Relaxed structures: Sr3CaZn4O8

In Sr3CaZn4O8, every Zn atom was replaced by Mg, Ni, Cd or Hg. Each began in the structure of Sr3CaZn4O8, and the atoms and the lattice relaxed within its symmetry.

Sr3CaMg4O8 (Pm), relaxed in PBEsol (VASP):
{"group": "Pm", "cell": {"a": 5.644, "b": 3.358, "c": 10.799, "beta": 90.05}, "sites": [["Ca", "1b", 0.5917, 0.5, 0.3558], ["Mg", "1a", 0.0876, 0, 0.3922], ["Mg", "1a", 0.5907, 0, 0.1107], ["Mg", "1b", 0.4106, 0.5, 0.8913], ["Mg", "1b", 0.9084, 0.5, 0.6064], ["O", "1a", 0.2931, 0, 0.9804], ["O", "1a", 0.36, 0, 0.2561], ["O", "1a", 0.7901, 0, 0.5171], ["O", "1a", 0.847, 0, 0.2526], ["O", "1b", 0.1477, 0.5, 0.7494], ["O", "1b", 0.2145, 0.5, 0.476], ["O", "1b", 0.6485, 0.5, 0.7486], ["O", "1b", 0.7079, 0.5, 0.023], ["Sr", "1a", 0.4023, 0, 0.6372], ["Sr", "1a", 0.9017, 0, 0.8597], ["Sr", "1b", 0.0984, 0.5, 0.1436]]}

Sr3CaNi4O8 (Pm), spin-polarized, relaxed in PBEsol (VASP) (doubtful):
{"group": "Pm", "cell": {"a": 5.443, "b": 3.336, "c": 10.567, "beta": 90.11}, "sites": [["Ca", "1b", 0.601, 0.5, 0.3578], ["Ni", "1a", 0.0757, 0, 0.3898], ["Ni", "1a", 0.5798, 0, 0.1128], ["Ni", "1b", 0.4206, 0.5, 0.8894], ["Ni", "1b", 0.9196, 0.5, 0.6079], ["O", "1a", 0.3014, 0, 0.9872], ["O", "1a", 0.3496, 0, 0.2675], ["O", "1a", 0.7934, 0, 0.5072], ["O", "1a", 0.8343, 0, 0.2455], ["O", "1b", 0.1602, 0.5, 0.7568], ["O", "1b", 0.2022, 0.5, 0.4809], ["O", "1b", 0.661, 0.5, 0.7405], ["O", "1b", 0.698, 0.5, 0.0173], ["Sr", "1a", 0.4, 0, 0.6345], ["Sr", "1a", 0.8992, 0, 0.8621], ["Sr", "1b", 0.104, 0.5, 0.1428]]}

Sr3CaCd4O8 (Pm), relaxed in PBEsol (VASP):
{"group": "Pm", "cell": {"a": 5.918, "b": 3.403, "c": 11.62, "beta": 90.26}, "sites": [["Ca", "1b", 0.5925, 0.5, 0.3558], ["Cd", "1a", 0.0962, 0, 0.3954], ["Cd", "1a", 0.5979, 0, 0.1075], ["Cd", "1b", 0.4027, 0.5, 0.8944], ["Cd", "1b", 0.8993, 0.5, 0.6022], ["O", "1a", 0.2518, 0, 0.9961], ["O", "1a", 0.3683, 0, 0.2577], ["O", "1a", 0.7438, 0, 0.5], ["O", "1a", 0.8534, 0, 0.252], ["O", "1b", 0.143, 0.5, 0.7483], ["O", "1b", 0.2561, 0.5, 0.4915], ["O", "1b", 0.6447, 0.5, 0.7487], ["O", "1b", 0.7487, 0.5, 0.0063], ["Sr", "1a", 0.4016, 0, 0.6412], ["Sr", "1a", 0.9018, 0, 0.8558], ["Sr", "1b", 0.0982, 0.5, 0.147]]}

Sr3CaHg4O8 (Pm), unstable to distortion according to a learned potential, relaxed in PBEsol (VASP):
{"group": "Pm", "cell": {"a": 6.141, "b": 3.382, "c": 11.715, "beta": 90.12}, "sites": [["Ca", "1b", 0.6072, 0.5, 0.3552], ["Hg", "1a", 0.1135, 0, 0.4001], ["Hg", "1a", 0.6166, 0, 0.1051], ["Hg", "1b", 0.387, 0.5, 0.8995], ["Hg", "1b", 0.8815, 0.5, 0.5967], ["O", "1a", 0.2128, 0, 0.9928], ["O", "1a", 0.396, 0, 0.247], ["O", "1a", 0.7061, 0, 0.502], ["O", "1a", 0.8791, 0, 0.2643], ["O", "1b", 0.111, 0.5, 0.7347], ["O", "1b", 0.3019, 0.5, 0.4854], ["O", "1b", 0.6133, 0.5, 0.7603], ["O", "1b", 0.7881, 0.5, 0.0099], ["Sr", "1a", 0.3862, 0, 0.6436], ["Sr", "1a", 0.8864, 0, 0.8535], ["Sr", "1b", 0.1132, 0.5, 0.1499]]}

Sr3CaCd4O8 (Pm), held on the lattice of Sr3CaZn4O8, relaxed in r2SCAN (VASP):
{"group": "Pm", "cell": {"a": 5.795, "b": 3.306, "c": 11.215, "beta": 90.94}, "sites": [["Ca", "1a", 0.5919, 0, 0.6436], ["Cd", "1a", 0.4047, 0, 0.1052], ["Cd", "1a", 0.9051, 0, 0.3989], ["Cd", "1b", 0.0917, 0.5, 0.604], ["Cd", "1b", 0.5952, 0.5, 0.8932], ["O", "1a", 0.1488, 0, 0.2518], ["O", "1a", 0.2613, 0, 0.5084], ["O", "1a", 0.6506, 0, 0.2517], ["O", "1a", 0.7544, 0, 0.9944], ["O", "1b", 0.246, 0.5, 0.0029], ["O", "1b", 0.3614, 0.5, 0.7426], ["O", "1b", 0.739, 0.5, 0.5013], ["O", "1b", 0.8444, 0.5, 0.7467], ["Sr", "1a", 0.0959, 0, 0.8525], ["Sr", "1b", 0.4051, 0.5, 0.3591], ["Sr", "1b", 0.9043, 0.5, 0.1437]]}

Sr3CaCd4O8 (Pm), held on the lattice of Sr3CaZn4O8, relaxed in PBEsol (VASP):
{"group": "Pm", "cell": {"a": 5.763, "b": 3.289, "c": 11.135, "beta": 90.94}, "sites": [["Ca", "1a", 0.593, 0, 0.6444], ["Cd", "1a", 0.403, 0, 0.1045], ["Cd", "1a", 0.9036, 0, 0.3997], ["Cd", "1b", 0.0931, 0.5, 0.6031], ["Cd", "1b", 0.5966, 0.5, 0.894], ["O", "1a", 0.1477, 0, 0.2525], ["O", "1a", 0.2653, 0, 0.5084], ["O", "1a", 0.6496, 0, 0.2511], ["O", "1a", 0.7576, 0, 0.9946], ["O", "1b", 0.2427, 0.5, 0.0027], ["O", "1b", 0.3626, 0.5, 0.743], ["O", "1b", 0.7361, 0.5, 0.5016], ["O", "1b", 0.845, 0.5, 0.7459], ["Sr", "1a", 0.0969, 0, 0.8517], ["Sr", "1b", 0.4042, 0.5, 0.3585], ["Sr", "1b", 0.9032, 0.5, 0.1444]]}
